Relaxed structures: V8Rh

One point defect at a time was put into V8Rh: V vacancy (next to 2 Rh and 6 V); V vacancy (next to 8 V); Rh-on-V antisite (next to 8 V). The perfect cell has 27 atoms. Its lattice was held, and the atoms relaxed.

V8Rh (I4/mmm), relaxed in r2SCAN:
{"group": "I4/mmm", "cell": {"a": 8.916, "c": 2.988}, "sites": [["Rh", "2a", 0, 0, 0], ["V", "8h", 0.1693, 0.1693, 0.5], ["V", "8i", 0, 0.3339, 0]]}

V8Rh (I4/mmm), relaxed in PBEsol:
{"group": "I4/mmm", "cell": {"a": 8.853, "c": 2.966}, "sites": [["Rh", "2a", 0, 0, 0], ["V", "8h", 0.1694, 0.1694, 0.5], ["V", "8i", 0, 0.3334, 0]]}

A neutral V vacancy (next to 2 Rh and 6 V) in V8Rh (I4/mmm), 27-atom cell, relaxed in r2SCAN:
{"group": "Fmm2", "cell": {"a": 8.964, "b": 12.609, "c": 12.609}, "sites": [["Rh", "4a", 0, 0, 0.6666], ["Rh", "8d", 0.1686, 0, 0.1658], ["V", "4a", 0, 0, 0.997], ["V", "8c", 0, 0.1637, 0.1654], ["V", "8c", 0, 0.1703, 0.5046], ["V", "8c", 0, 0.1707, 0.8333], ["V", "8d", 0.164, 0, 0.8344], ["V", "8d", 0.1642, 0, 0.4938], ["V", "16e", 0.1594, 0.1588, 0.3352], ["V", "16e", 0.167, 0.1702, 0.6683], ["V", "16e", 0.1684, 0.1665, 0.998]]}

A neutral V vacancy (next to 2 Rh and 6 V) in V8Rh (I4/mmm), 27-atom cell, relaxed in PBEsol:
{"group": "Fmm2", "cell": {"a": 8.899, "b": 12.52, "c": 12.52}, "sites": [["Rh", "4a", 0, 0, 0.6666], ["Rh", "8d", 0.168, 0, 0.1659], ["V", "4a", 0, 0, 0.9971], ["V", "8c", 0, 0.1646, 0.1656], ["V", "8c", 0, 0.1697, 0.5043], ["V", "8c", 0, 0.1699, 0.833], ["V", "8d", 0.1642, 0, 0.4941], ["V", "8d", 0.1645, 0, 0.8349], ["V", "16e", 0.1601, 0.1596, 0.3346], ["V", "16e", 0.167, 0.1703, 0.6682], ["V", "16e", 0.1682, 0.1664, 0.9984]]}

A neutral V vacancy (next to 8 V) in V8Rh (I4/mmm), 27-atom cell, relaxed in r2SCAN:
{"group": "Imm2", "cell": {"a": 8.916, "b": 8.964, "c": 8.916}, "sites": [["Rh", "2a", 0, 0, 0.9992], ["Rh", "4d", 0, 0.3299, 0.0015], ["V", "2a", 0, 0, 0.6731], ["V", "4c", 0.1599, 0.5, 0.8307], ["V", "4c", 0.1691, 0.5, 0.5013], ["V", "4c", 0.1709, 0.5, 0.1654], ["V", "4d", 0, 0.3306, 0.664], ["V", "4d", 0, 0.3381, 0.3319], ["V", "8e", 0.1592, 0.1604, 0.4954], ["V", "8e", 0.1658, 0.1591, 0.1752], ["V", "8e", 0.1719, 0.1696, 0.8307]]}

A neutral V vacancy (next to 8 V) in V8Rh (I4/mmm), 27-atom cell, relaxed in PBEsol:
{"group": "Imm2", "cell": {"a": 8.853, "b": 8.899, "c": 8.853}, "sites": [["Rh", "2a", 0, 0, 0.9987], ["Rh", "4d", 0, 0.3299, 0.0016], ["V", "2a", 0, 0, 0.6723], ["V", "4c", 0.1608, 0.5, 0.8305], ["V", "4c", 0.1693, 0.5, 0.5011], ["V", "4c", 0.1709, 0.5, 0.1657], ["V", "4d", 0, 0.3309, 0.6646], ["V", "4d", 0, 0.3375, 0.3316], ["V", "8e", 0.1604, 0.1613, 0.496], ["V", "8e", 0.1663, 0.1597, 0.1751], ["V", "8e", 0.1717, 0.1691, 0.8303]]}

A neutral Rh-on-V antisite (next to 8 V) in V8Rh (I4/mmm), 27-atom cell, relaxed in r2SCAN:
{"group": "Imm2", "cell": {"a": 8.916, "b": 8.964, "c": 8.916}, "sites": [["Rh", "2a", 0, 0, 0.0012], ["Rh", "2a", 0, 0, 0.3325], ["Rh", "4d", 0, 0.3329, 0.0009], ["V", "2a", 0, 0, 0.6667], ["V", "4c", 0.1668, 0.5, 0.5001], ["V", "4c", 0.1671, 0.5, 0.8315], ["V", "4c", 0.169, 0.5, 0.1686], ["V", "4d", 0, 0.3324, 0.3331], ["V", "4d", 0, 0.3334, 0.6669], ["V", "8e", 0.1669, 0.1671, 0.5006], ["V", "8e", 0.1693, 0.1668, 0.831], ["V", "8e", 0.1715, 0.1675, 0.1677]]}

A neutral Rh-on-V antisite (next to 8 V) in V8Rh (I4/mmm), 27-atom cell, relaxed in PBEsol:
{"group": "Imm2", "cell": {"a": 8.853, "b": 8.899, "c": 8.853}, "sites": [["Rh", "2a", 0, 0, 0.0012], ["Rh", "2a", 0, 0, 0.3329], ["Rh", "4d", 0, 0.3331, 0.0007], ["V", "2a", 0, 0, 0.6667], ["V", "4c", 0.1671, 0.5, 0.5], ["V", "4c", 0.1677, 0.5, 0.8311], ["V", "4c", 0.1693, 0.5, 0.1689], ["V", "4d", 0, 0.332, 0.3327], ["V", "4d", 0, 0.3334, 0.6673], ["V", "8e", 0.1675, 0.1673, 0.5009], ["V", "8e", 0.1693, 0.1668, 0.8308], ["V", "8e", 0.1716, 0.1677, 0.1677]]}
